Crystal record: Sc5RuAu4 (P4/mmm)

The starting structure is a calculated one from the Alexandria database (agm003639434).

The geometry is from r2SCAN (our DFT code, 500 eV cutoff) under symmetry constraints. Single-point runs followed with PBEsol+SOC (GPAW). Values from PBEsol (our DFT code) and the machine-learned potential PET-MAD-S 1.6 follow a separate relaxation.

Computing times, on virtual CPUs of a shared AMD EPYC server
Method | k-points | One run
r2SCAN (our DFT code) | 9×9×2 | 57 s on 1 CPU
r2SCAN (VASP) | 9×9×2 | not given
PBEsol (our DFT code) | 9×9×2 | 33 s on 1 CPU
PBEsol+SOC (GPAW) | 9×9×2 | not given
LAK (VASP) | 9×9×2 | not given
HSE06 (our DFT code) | 9×9×2 | 48 s on 6 CPUs
HSE12 (our DFT code) | 9×9×2 | 84 s on 6 CPUs
PET-MAD-S 1.6 | n/a | under 1 s on 1 CPU
PBEsol+DMFT (w2dynamics) | 10×10×2 | not given
One run is the wall time to compute the 10-atom cell from scratch, at fixed geometry with those k-points, plus any analysis of its bands, orbitals and charges, which differs between methods. DMFT's k-points and times are for primitive cells, which can have fewer atoms, and one run covers its bands and all the iterations of its loop.

The density of states is a broadened average over interpolated bands, and can be 20% or more from the value at the Fermi level itself.

The crystal is tetragonal (P4/mmm). Its primitive cell in extended XYZ format, in Å:
10
Lattice="3.3197 0 0 0 3.3197 0 0 0 16.9963" pbc="T T T"
Sc 0 0 0
Sc 0 0 3.47
Sc 0 0 13.526
Sc 0 0 6.986
Sc 0 0 10.01
Ru 1.66 1.66 8.498
Au 1.66 1.66 1.714
Au 1.66 1.66 15.282
Au 1.66 1.66 5.209
Au 1.66 1.66 11.787

Formation energy (eV/atom): r2SCAN gives −0.845, PBEsol gives −0.788, PET-MAD-S 1.6 gives −0.844
Bulk modulus (GPa): PBEsol gives 124, PET-MAD-S 1.6 gives 109
Density of states within 0.4 eV of E_F (states/eV per atom): r2SCAN gives 0.63, PBEsol gives 0.72, PBEsol+SOC gives 0.70
Shear modulus (GPa): PBEsol gives 41, PET-MAD-S 1.6 gives 47

The hybrid HSE12 in our DFT code disagrees on the density of states within 0.4 eV of E_F, giving 0.43 states/eV per atom.

At 0 K, PBEsol finds no imaginary vibration at the zone centre.